Computed properties of HfRu3Si4 (Pm)

HfRu3Si4 was derived from HfNi3Si4 (Pm; itself made from NiSi by substitution) by replacing Ni by Ru.

Method
The geometry is from PBEsol (GPAW, 650 eV cutoff) under symmetry constraints. Values from the machine-learned potential PET-OMat-S follow a separate relaxation.

Computing times, on virtual CPUs of a shared Intel Xeon server
Method | k-points | One run
PBEsol (GPAW) | 8×11×6 | 3.5 min on 8 CPUs
r2SCAN (VASP) | 8×11×6 | not given
PET-OMat-S | n/a | under 1 s on 1 CPU
One run is the wall time to compute the 8-atom cell from scratch, at fixed geometry with those k-points, plus any analysis of its bands, orbitals and charges, which differs between methods.

The cell's proportions changed by 28% as it relaxed. The density of states is a broadened average over interpolated bands, and can be 20% or more from the value at the Fermi level itself.

Structure
The crystal is monoclinic (Pm). Its primitive cell in POSCAR format:
HfRu3Si4
1.0
-1.4467 5.4972 0
0 0 -3.0927
-7.0438 0.0951 0
Si Ru Hf
4 3 1
Direct
0.7879 0.5 0.6141
0.1913 0 0.4215
0.2758 0.5 0.6934
0.6483 0 0.1166
0.4746 0 0.8411
0.5456 0.5 0.3829
0.9661 0 0.8099
0.1103 0.5 0.1204

Properties
Method | Formation energy (eV/atom) | Volume per atom (Å³) | Bulk modulus (GPa) | Density of states at E_F (states/eV per atom)
PBEsol | −0.511 | 14.92 | n/a | 0.29
PET-OMat-S | −0.484 | 15.21 | 173 | n/a

It has no band gap in PBEsol.

Stability
At 0 K, PET-OMat-S finds no imaginary vibration in a supercell of 64 atoms.